Crystal record: Li2MgNi (P-43m)

The starting structure is that of Li2MgIr (P-43m), with Ir replaced by Ni.

Method
VASP relaxed the atoms and the lattice in PBE, with PBE PAW potentials (Li_sv, Mg, Ni_pv), a 520 eV cutoff, Gaussian smearing of 0.1 eV and 4×4×4 k-points along the computed cell's own vectors. The spins are collinear and spin–orbit coupling is left out, so no moment has an orbital part. An atom's moment is the part within a sphere round it, so the atoms' moments needn't add up to the cell's.

Computing times, on virtual CPUs of a shared Intel Xeon server
Method | k-points | Work | Runs | Total CPU time
PBE (VASP) | 4×4×4 | 1 cell of 16 atoms, relaxed | 4 | 26 min
A total includes any relaxation, mostly from another method's geometry, and further runs for band edges, spin states, other properties or references, whose cells and meshes can differ.

The PBE formation energy is against the pure elements, each relaxed by the same method, and has no fitted corrections. In a test on known compounds, such values lay typically 0.05 eV per atom from measured enthalpies, and over 0.18 in one case of ten. It doesn't show whether the crystal is stable against other compounds.

Structure
The crystal is cubic (P-43m). Its 16-atom cell in extended XYZ format, in Å:
16
Lattice="6.1958 0 0 0 6.1958 0 0 0 6.1958" pbc="T T T"
Li 3.098 3.098 3.098
Li 3.098 3.098 0
Li 3.098 0 3.098
Li 0 3.098 3.098
Li 4.528 4.528 1.668
Li 4.528 1.668 4.528
Li 1.668 4.528 4.528
Li 1.668 1.668 1.668
Mg 0 0 0
Mg 0 0 3.098
Mg 0 3.098 0
Mg 3.098 0 0
Ni 1.547 1.547 4.649
Ni 1.547 4.649 1.547
Ni 4.649 1.547 1.547
Ni 4.649 4.649 4.649

Spin moments in μB, in the same order of atoms:
PBE: 0.00 0.00 0.00 0.00 0.00 0.00 0.00 0.00 0.00 0.00 0.00 0.00 0.00 0.00 0.00 0.00

Results
Net spin moment of the 16-atom cell: PBE gives 0.00 μB
Formation energy: PBE gives −0.032 eV/atom
Volume: PBE gives 14.87 Å³ per atom

In PBE the state given has no atom with a moment of 0.1 μB or more, and no gap or one of under 0.1 eV. Its spins started with sizes of 1.5 μB on Ni. The crystal was first relaxed from a start with parallel spins, and two other patterns of signs were then tried at that geometry. Both ended with much the same moments as the first. An order that wasn't tried may lie lower. The relaxation kept the symmetry of the atoms and their starting spins. Any distortions of under 0.02 Å were then averaged out.